Computed properties of PbSc2Te4 (R-3m)

This crystal was derived from GeBi2Te4 (R-3m) by replacing Bi by Sb, then replacing Sb by Sc, then replacing Ge by Pb.

Method
Structure relaxed by rVV10 in our DFT code. Also run on that structure: the hybrid HSE06 (our DFT code). Relaxed separately: r2SCAN+rVV10 (our DFT code).

Computing times, on virtual CPUs of a shared Intel Xeon (Granite Rapids) server
Method | k-points | One run
rVV10 (our DFT code) | 7×7×7 | 75 s on 1 CPU
r2SCAN+rVV10 (our DFT code) | 7×7×7 | 95 s on 1 CPU
HSE06 (our DFT code) | 4×4×4 | 3.5 min on 2 CPUs
One run is the wall time to compute the 7-atom cell from scratch, at fixed geometry with those k-points, plus any analysis of its bands, orbitals and charges, which differs between methods.

Spin-orbit coupling is left out of the properties listed below, though the crystal holds Pb and Te. In rVV10, the conduction edge lies off the points of symmetry and was only roughly located, which at times puts the electron mass 10% or more off. The geometry comes from the rVV10 functional, which tends to make lattice constants too large, by up to about 3%.

Structure
data_PbSc2Te4
_symmetry_space_group_name_H-M 'R-3m'
_symmetry_Int_Tables_number 166
_cell_length_a 4.293
_cell_length_b 4.293
_cell_length_c 42.402
_cell_angle_alpha 90
_cell_angle_beta 90
_cell_angle_gamma 120
loop_
_atom_site_label
_atom_site_fract_x
_atom_site_fract_y
_atom_site_fract_z
Pb1 0 0 0
Te1 0 0 0.1283
Te2 0 0 0.2836
Sc1 0 0 0.427

Properties
Property | Method and value
Band gap (eV) | rVV10 gives 0.58, HSE06 gives 1.05, r2SCAN+rVV10 gives 0.81
Formation energy (eV/atom) | rVV10 gives −0.904, r2SCAN+rVV10 gives −1.110
Volume per atom (Å³) | rVV10 gives 32.22, r2SCAN+rVV10 gives 31.32
Bulk modulus (GPa) | rVV10 gives 33
Harmonic-mean electron mass (m_e) | rVV10 gives 1.657, r2SCAN+rVV10 gives 1.457

In rVV10 the gap is indirect; the valence edge is mainly Te p. In VASP, rVV10 gives a harmonic-mean electron mass of 1.414 m_e. Local-orbital LDA in the program CP2K disagrees on the harmonic-mean electron mass, giving 0.824 m_e.

Stability
At 0 K, rVV10 finds no imaginary vibration at the zone centre.